Li4HgSb2 (R-3m)

Li4HgSb2 was built from Na4HgSb2 (R-3m) by replacing Na by Li.

Method
Structure relaxed by r2SCAN in the program VASP. Also run on that structure: the hybrid HSE06 (VASP). Relaxed separately: PBEsol (VASP).

Computing times, on virtual CPUs of a shared Intel Xeon server
Method | k-points | One run
r2SCAN (VASP) | 6×6×6 | 3.3 min on 1 CPU
PBEsol (VASP) | 6×6×6 | 2.1 min on 1 CPU
r2SCAN+rVV10 (VASP) | 6×6×6 | 8.1 min on 1 CPU
HSE06 (VASP) | 3×3×3 | 4 min on 1 CPU
DD-r2SCANH (VASP) | 3×3×3 | 4.6 min on 1 CPU
One run is the wall time to compute the 7-atom cell from scratch, at fixed geometry with those k-points, plus any analysis of its bands, orbitals and charges, which differs between methods. One run of DD-r2SCANH (VASP) leaves out the run for its permittivity.

A machine-learned potential finds that this structure, once disturbed, distorts and gains at least 14 meV per atom. Spin-orbit coupling is left out of the properties listed below, though the crystal holds Hg and Sb.

Structure
The crystal is trigonal (R-3m). Its primitive cell in extended XYZ format, in Å:
7
Lattice="4.8372 0 0 -2.4186 -4.1891 0 0 2.7927 -8.9543" pbc="T T T"
Li 2.419 -1.396 -3.357
Li 0 0 -5.597
Li 2.419 1.396 -6.655
Li 0 -2.793 -2.299
Sb 2.419 -1.396 -6.279
Sb 0 0 -2.675
Hg 0 0 0

Properties
Property | r2SCAN | HSE06 | PBEsol
Band gap (eV) | 0.76 | 1.03 | 0.46
Formation energy (eV/atom) | −0.540 | n/a | −0.425
Volume per atom (Å³) | 25.92 | n/a | 25.32
Harmonic-mean electron mass (m_e) | n/a | n/a | 0.347
Harmonic-mean hole mass (m_e) | 0.46 | n/a | 0.43
Highest TO phonon at Γ (cm⁻¹) | n/a | n/a | 351

In r2SCAN the gap is indirect; the valence edge is mainly Sb p. Local-orbital PBEsol in the program SIESTA disagrees on the harmonic-mean electron mass, giving 0.143 m_e. The machine-learned potential PET-OMAD-S+D3(BJ) disagrees on the volume per atom, giving 23.14 Å³.

Stability
At 0 K, PBEsol finds it unstable, with imaginary vibration at the zone centre (down to 29i cm⁻¹).